Relaxed structures: AuAg5Zn6

Films of AuAg5Zn6 with (100) faces were cut to different thicknesses. Each has the bulk's composition, and bare surfaces. Indices refer to the conventional cell of the ordered crystal (C2/m). The in-plane lattice was held at the bulk's, and all atoms relaxed.

AuAg5Zn6 (C2/m), relaxed in PBEsol:
{"group": "C2/m", "cell": {"a": 14.202, "b": 5.907, "c": 4.567, "beta": 107.97}, "sites": [["Ag", "2a", 0, 0, 0], ["Ag", "4i", 0.1641, 0, 0.7167], ["Ag", "4i", 0.1683, 0.5, 0.7239], ["Au", "2b", 0, 0.5, 0], ["Zn", "4h", 0, 0.2537, 0.5], ["Zn", "8j", 0.1675, 0.2517, 0.2244]]}

The (100) surface of AuAg5Zn6 (C2/m), 6.8 Å film, relaxed in r2SCAN:
12
Lattice="4.5968 0 0 0 5.9567 0 0 0 17.5511" pbc="T T F"
Ag 0.12 0 6.412
Zn 2.42 1.477 6.427
Zn 2.42 4.48 6.426
Ag 0.11 2.979 6.54
Au 2.209 0 8.776
Zn 4.507 1.446 8.774
Ag 2.209 2.978 8.776
Zn 4.507 4.51 8.777
Ag 4.308 2.978 11.012
Ag 4.298 0 11.139
Zn 1.998 1.477 11.125
Zn 1.998 4.48 11.124

The (100) surface of AuAg5Zn6 (C2/m), 6.8 Å film, relaxed in PBEsol:
12
Lattice="4.5673 -0.0001 0 -0.0001 5.9065 0 0 0 17.5511" pbc="T T F"
Zn 2.441 1.469 6.444
Zn 2.441 4.437 6.444
Ag 0.154 0 6.462
Ag 0.147 2.953 6.552
Au 2.195 0 8.776
Zn 4.479 1.448 8.776
Ag 2.195 2.953 8.776
Zn 4.479 4.459 8.775
Ag 4.243 2.953 10.999
Ag 4.236 0 11.089
Zn 1.949 1.469 11.107
Zn 1.949 4.437 11.107

The (100) surface of AuAg5Zn6 (C2/m), 13.5 Å film, relaxed in r2SCAN:
24
Lattice="4.5968 0 0 0 5.9567 0 0 0 24.3065" pbc="T T F"
Ag 4.531 0 6.281
Ag 4.533 2.978 6.395
Zn 2.218 1.447 6.48
Zn 2.218 4.51 6.48
Zn 4.207 1.431 8.585
Zn 4.207 4.525 8.585
Ag 1.908 2.978 8.841
Au 1.9 0 8.928
Ag 4.203 2.978 10.846
Ag 4.19 0 10.956
Zn 1.915 1.497 11.15
Zn 1.915 4.46 11.15
Zn 0.116 1.482 13.157
Zn 0.116 4.475 13.157
Ag 2.437 2.978 13.35
Ag 2.424 0 13.461
Au 0.131 2.978 15.379
Ag 0.122 0 15.465
Zn 2.421 1.547 15.722
Zn 2.421 4.41 15.722
Zn 4.409 1.532 17.826
Zn 4.409 4.425 17.826
Ag 2.094 0 17.911
Ag 2.097 2.978 18.026

The (100) surface of AuAg5Zn6 (C2/m), 13.5 Å film, relaxed in PBEsol:
24
Lattice="4.5673 -0.0001 0 -0.0001 5.9065 0 0 0 24.3065" pbc="T T F"
Ag 4.526 0 6.369
Ag 4.528 2.953 6.442
Zn 2.228 1.451 6.522
Zn 2.228 4.456 6.522
Zn 4.158 1.438 8.626
Zn 4.158 4.469 8.626
Au 1.868 0 8.937
Ag 1.874 2.953 8.88
Ag 4.165 2.953 10.874
Ag 4.155 0 10.954
Zn 1.895 1.482 11.158
Zn 1.895 4.424 11.158
Zn 0.123 1.471 13.149
Zn 0.123 4.435 13.149
Ag 2.42 0 13.433
Ag 2.43 2.953 13.352
Ag 0.143 0 15.426
Au 0.15 2.953 15.37
Zn 2.427 1.515 15.681
Zn 2.427 4.391 15.681
Zn 4.357 1.502 17.785
Zn 4.357 4.404 17.785
Ag 2.057 0 17.865
Ag 2.059 2.953 17.938

The (100) surface of AuAg5Zn6 (C2/m), 20.3 Å film, relaxed in r2SCAN:
36
Lattice="4.5968 0 0 0 5.9567 0 0 0 31.0619" pbc="T T F"
Ag 4.54 0 6.296
Ag 4.535 2.978 6.421
Zn 2.229 1.437 6.481
Zn 2.229 4.519 6.481
Zn 4.172 1.434 8.605
Zn 4.172 4.522 8.605
Ag 1.877 2.978 8.81
Au 1.864 0 8.924
Ag 4.168 2.978 10.859
Ag 4.171 0 10.992
Zn 1.863 1.511 11.106
Zn 1.863 4.446 11.106
Zn 0.095 1.51 13.233
Zn 0.095 4.447 13.233
Ag 2.378 0 13.32
Ag 2.413 2.978 13.278
Ag 4.418 0 15.531
Zn 2.12 1.513 15.531
Au 4.418 2.978 15.531
Zn 2.12 4.443 15.531
Ag 1.862 0 17.742
Zn 4.145 1.51 17.829
Ag 1.827 2.978 17.784
Zn 4.145 4.447 17.829
Zn 2.377 1.511 19.956
Zn 2.377 4.446 19.956
Ag 0.068 0 20.07
Ag 0.072 2.978 20.202
Au 2.375 0 22.137
Ag 2.362 2.978 22.252
Zn 0.067 1.434 22.457
Zn 0.067 4.523 22.457
Zn 2.01 1.438 24.581
Ag 4.301 2.979 24.641
Zn 2.01 4.519 24.581
Ag 4.297 0 24.765

The (100) surface of AuAg5Zn6 (C2/m), 20.3 Å film, relaxed in PBEsol:
36
Lattice="4.5673 -0.0001 0 -0.0001 5.9065 0 0 0 31.0619" pbc="T T F"
Ag 4.511 0 6.394
Zn 2.215 1.443 6.542
Ag 4.508 2.953 6.482
Zn 2.215 4.463 6.542
Zn 4.127 1.438 8.66
Zn 4.127 4.468 8.66
Ag 1.846 2.953 8.871
Au 1.837 0 8.953
Ag 4.147 2.953 10.905
Ag 4.149 0 11.004
Zn 1.861 1.493 11.14
Zn 1.861 4.413 11.14
Zn 0.113 1.491 13.242
Zn 0.113 4.415 13.242
Ag 2.388 0 13.333
Ag 2.415 2.953 13.302
Ag 4.39 0 15.531
Zn 2.106 1.492 15.531
Au 4.39 2.953 15.531
Zn 2.106 4.414 15.531
Ag 1.824 0 17.729
Zn 4.099 1.491 17.82
Ag 1.797 2.953 17.76
Zn 4.099 4.416 17.82
Zn 2.352 1.494 19.922
Zn 2.352 4.413 19.922
Ag 0.063 0 20.058
Ag 0.066 2.954 20.157
Au 2.375 0 22.109
Ag 2.366 2.954 22.191
Zn 0.085 1.439 22.402
Zn 0.085 4.469 22.402
Zn 1.998 1.443 24.52
Zn 1.998 4.464 24.52
Ag 4.272 2.954 24.58
Ag 4.269 0 24.668
